Relaxed structures: YCoF5

In YCoF5, one F atom in 20 (2-fold site) was replaced by O or S. All runs used one cell of 28 atoms, in which the atoms and the lattice relaxed.

O substituting for F (2-fold site) in YCoF5 (C2/c), 1 in 20, spin-polarized, relaxed in r2SCAN:
28
Lattice="0.0153 -6.6541 0.0002 -1.3746 3.3304 -6.8261 8.914 -0.0205 -0.0197" pbc="T T T"
Co -1.347 3.323 -6.818
F 2.921 -2.092 -6.589
F 7.342 1.225 -6.605
F 4.84 -0.192 -6.05
F 0.422 -3.507 -5.937
F 6.716 -2.62 -5.169
Y 6.762 -0.379 -5.152
Y 2.382 -3.679 -5.094
F 2.354 0.744 -5.108
F -0.216 -0.182 -4.256
F 4.366 -3.468 -4.236
F 6.15 1.232 -3.694
F 1.762 -2.086 -3.65
Co 6.13 -3.338 -3.367
Co 1.543 -0.003 -3.415
F 1.39 -4.571 -3.177
F 5.758 -1.263 -3.212
O 7.651 -3.22 -2.621
F 3.288 0.165 -2.55
F 5.132 -4.077 -1.768
Y 0.729 -2.98 -1.728
F 0.784 -0.748 -1.703
Y 5.232 0.344 -1.713
F 7.203 0.167 -0.922
F 2.675 -3.132 -0.828
F 0.215 -4.575 -0.219
F 4.68 -1.243 -0.227
Co 4.437 -3.329 -0.022

O substituting for F (2-fold site) in YCoF5 (C2/c), 1 in 20, spin-polarized, relaxed in PBEsol:
28
Lattice="0.0092 -6.6386 0.0048 -1.3599 3.3262 -6.7953 8.8731 -0.0124 -0.0266" pbc="T T T"
Co -1.334 3.322 -6.788
F 2.915 -2.085 -6.554
F 7.323 1.236 -6.578
F 4.818 -0.164 -6.024
F 0.418 -3.479 -5.922
F 6.688 -2.592 -5.162
Y 2.369 -3.666 -5.07
Y 6.736 -0.365 -5.131
F 2.344 0.742 -5.088
F 4.33 -3.462 -4.219
F -0.204 -0.166 -4.233
F 6.132 1.224 -3.67
F 1.749 -2.077 -3.631
Co 6.103 -3.322 -3.354
Co 1.539 0.002 -3.399
F 1.385 -4.556 -3.166
F 5.734 -1.238 -3.21
O 7.635 -3.192 -2.613
F 3.272 0.159 -2.547
F 5.115 -4.073 -1.743
Y 0.718 -2.969 -1.722
F 0.782 -0.736 -1.695
Y 5.211 0.345 -1.711
F 7.168 0.153 -0.908
F 2.666 -3.142 -0.817
F 0.205 -4.56 -0.219
F 4.643 -1.237 -0.233
Co 4.413 -3.321 -0.023

O substituting for F (2-fold site) in YCoF5 (C2/c), 1 in 20, spin-polarized, relaxed in HSE06:
28
Lattice="0.0159 -6.6762 -0.0006 -1.3689 3.3408 -6.8535 8.9308 -0.0214 -0.031" pbc="T T T"
Co -1.34 3.332 -6.844
F 2.947 -2.105 -6.618
F 7.368 1.222 -6.64
F 4.857 -0.18 -6.066
F 0.448 -3.51 -5.97
F 6.745 -2.622 -5.189
Y 6.779 -0.376 -5.185
Y 2.398 -3.686 -5.118
F 2.357 0.759 -5.136
F 4.384 -3.476 -4.254
F -0.222 -0.175 -4.28
F 1.766 -2.098 -3.675
F 6.167 1.232 -3.718
Co 6.157 -3.35 -3.386
Co 1.548 -0.003 -3.433
F 1.4 -4.579 -3.193
F 5.784 -1.265 -3.227
O 7.671 -3.239 -2.648
F 3.307 0.158 -2.568
F 5.161 -4.098 -1.781
Y 0.724 -2.995 -1.742
F 0.78 -0.761 -1.715
Y 5.243 0.34 -1.728
F 2.67 -3.162 -0.85
F 7.199 0.156 -0.92
F 0.201 -4.585 -0.225
F 4.678 -1.241 -0.24
Co 4.441 -3.34 -0.029

S substituting for F (2-fold site) in YCoF5 (C2/c), 1 in 20, spin-polarized, relaxed in r2SCAN:
28
Lattice="-0.0083 -6.6586 0.0075 -1.4773 3.3355 -6.8479 9.1021 0.0109 0.0926" pbc="T T T"
Co 3.218 0.013 -6.752
F 2.907 -2.07 -6.53
F 7.514 1.261 -6.483
F 5.04 -0.23 -6.136
F 0.265 -3.487 -5.948
F 6.597 -2.568 -5.216
Y 2.242 -3.684 -5.125
Y 6.897 -0.354 -5.05
F 2.538 0.752 -4.978
F 4.199 -3.416 -4.275
F -0.233 -0.09 -4.255
F 6.021 1.227 -3.732
F 1.773 -2.077 -3.609
Co 5.924 -3.323 -3.42
Co 1.57 0.007 -3.376
F 5.695 -1.208 -3.226
F 1.517 -4.555 -3.07
S 7.752 -3.267 -2.496
F 3.276 0.076 -2.357
F 4.929 -4.081 -1.775
F 0.798 -0.753 -1.684
Y 5.293 0.369 -1.677
Y 1.068 -2.954 -1.559
F 7.33 0.202 -0.961
F 2.833 -3.026 -0.451
F 0.351 -4.584 -0.175
F 4.816 -1.229 -0.164
Co 9.058 0.011 0.057

S substituting for F (2-fold site) in YCoF5 (C2/c), 1 in 20, spin-polarized, relaxed in PBEsol:
28
Lattice="-0.0145 -6.6469 0.008 -1.4636 3.3288 -6.8161 9.0589 0.0193 0.0874" pbc="T T T"
Co 3.2 0.009 -6.721
F 2.899 -2.072 -6.5
F 7.485 1.267 -6.463
F 5.009 -0.205 -6.099
F 0.262 -3.475 -5.927
F 6.584 -2.547 -5.195
Y 2.23 -3.673 -5.101
Y 6.869 -0.342 -5.033
F 2.506 0.754 -4.968
F 4.171 -3.413 -4.257
F -0.228 -0.095 -4.226
F 6.013 1.224 -3.705
F 1.755 -2.072 -3.592
Co 5.901 -3.313 -3.404
Co 1.562 0.013 -3.365
F 5.69 -1.192 -3.214
F 1.491 -4.539 -3.066
S 7.713 -3.262 -2.473
F 3.27 0.088 -2.378
F 4.916 -4.079 -1.755
F 0.798 -0.741 -1.676
Y 5.274 0.369 -1.67
Y 1.05 -2.943 -1.559
F 7.298 0.205 -0.94
F 2.817 -3.052 -0.469
F 0.339 -4.568 -0.178
F 4.773 -1.222 -0.17
Co 9.022 0.028 0.053
